Relaxed structures: InSbSe3

Hydrostatic pressure was applied to InSbSe3. The atoms and the lattice relaxed at each pressure.

InSbSe3 (R3m), unstable to distortion according to a learned potential, relaxed in LDA (CP2K):
{"group": "R3m", "cell": {"a": 4.023, "c": 25.49}, "sites": [["In", "3a", 0, 0, 0.6026], ["Sb", "3a", 0, 0, 0.1902], ["Se", "3a", 0, 0, 0.399], ["Se", "3a", 0, 0, 0.7916], ["Se", "3a", 0, 0, 0.9916]]}

InSbSe3 (R3m), at 2 GPa, relaxed in PBEsol (VASP):
{"group": "R3m", "cell": {"a": 4.001, "c": 25.43}, "sites": [["In", "3a", 0, 0, 0.3977], ["Sb", "3a", 0, 0, 0.8101], ["Se", "3a", 0, 0, 0.0081], ["Se", "3a", 0, 0, 0.2084], ["Se", "3a", 0, 0, 0.6007]]}

InSbSe3 (R3m), at 2 GPa, relaxed in LDA (CP2K):
{"group": "R3m", "cell": {"a": 3.991, "c": 25.158}, "sites": [["In", "3a", 0, 0, 0.6022], ["Sb", "3a", 0, 0, 0.1907], ["Se", "3a", 0, 0, 0.3984], ["Se", "3a", 0, 0, 0.7914], ["Se", "3a", 0, 0, 0.9923]]}

InSbSe3 (R3m), at 4 GPa, relaxed in PBEsol (VASP):
{"group": "R3m", "cell": {"a": 3.971, "c": 25.132}, "sites": [["In", "3a", 0, 0, 0.398], ["Sb", "3a", 0, 0, 0.8097], ["Se", "3a", 0, 0, 0.0074], ["Se", "3a", 0, 0, 0.2087], ["Se", "3a", 0, 0, 0.6013]]}

InSbSe3 (R3m), at 4 GPa, relaxed in LDA (CP2K):
{"group": "R3m", "cell": {"a": 3.963, "c": 24.887}, "sites": [["In", "3a", 0, 0, 0.3981], ["Sb", "3a", 0, 0, 0.809], ["Se", "3a", 0, 0, 0.0071], ["Se", "3a", 0, 0, 0.2088], ["Se", "3a", 0, 0, 0.602]]}

InSbSe3 (R3m), at 8 GPa, relaxed in PBEsol (VASP):
{"group": "R3m", "cell": {"a": 3.921, "c": 24.648}, "sites": [["In", "3a", 0, 0, 0.3983], ["Sb", "3a", 0, 0, 0.8092], ["Se", "3a", 0, 0, 0.0065], ["Se", "3a", 0, 0, 0.209], ["Se", "3a", 0, 0, 0.602]]}
